Relaxed structures: Bi2AlFeO6

In Bi2AlFeO6, one Fe atom in 4 was replaced by Sc or Cd. All runs used one cell of 40 atoms, in which the atoms and the lattice relaxed.

Sc substituting for Fe in Bi2AlFeO6 (R3), 1 in 4, spin-polarized, not the ground state, relaxed in PBEsol (VASP):
{"group": "R3", "cell": {"a": 10.983, "c": 13.631}, "sites": [["Al", "3a", 0, 0, 0.7835], ["Al", "9b", 0.1667, 0.3335, 0.1165], ["Bi", "3a", 0, 0, 0.0075], ["Bi", "3a", 0, 0, 0.5076], ["Bi", "9b", 0.1665, 0.3335, 0.8356], ["Bi", "9b", 0.1685, 0.3375, 0.3408], ["Fe", "9b", 0.1668, 0.8322, 0.6093], ["O", "9b", 0.0512, 0.382, 0.7145], ["O", "9b", 0.0524, 0.8844, 0.7147], ["O", "9b", 0.0578, 0.6772, 0.2105], ["O", "9b", 0.0605, 0.1832, 0.2079], ["O", "9b", 0.1171, 0.6696, 0.7146], ["O", "9b", 0.1218, 0.4449, 0.2109], ["O", "9b", 0.1549, 0.0463, 0.8767], ["O", "9b", 0.1661, 0.1153, 0.3831], ["Sc", "3a", 0, 0, 0.2805]]}

Cd substituting for Fe in Bi2AlFeO6 (R3), 1 in 4, spin-polarized, not the ground state, relaxed in PBEsol (VASP):
{"group": "R3", "cell": {"a": 11.03, "c": 13.573}, "sites": [["Al", "3a", 0, 0, 0.7777], ["Al", "9b", 0.1662, 0.3336, 0.1171], ["Bi", "3a", 0, 0, 0.0055], ["Bi", "3a", 0, 0, 0.5041], ["Bi", "9b", 0.0009, 0.4981, 0.012], ["Bi", "9b", 0.0047, 0.5007, 0.5043], ["Cd", "3a", 0, 0, 0.2681], ["Fe", "9b", 0.0031, 0.5013, 0.2767], ["O", "9b", 0.0007, 0.2793, 0.0406], ["O", "9b", 0.0038, 0.2158, 0.5319], ["O", "9b", 0.0528, 0.2025, 0.2126], ["O", "9b", 0.0544, 0.6815, 0.2192], ["O", "9b", 0.0634, 0.8931, 0.7099], ["O", "9b", 0.1235, 0.6728, 0.7239], ["O", "9b", 0.1588, 0.065, 0.8748], ["O", "9b", 0.1702, 0.1321, 0.3866]]}
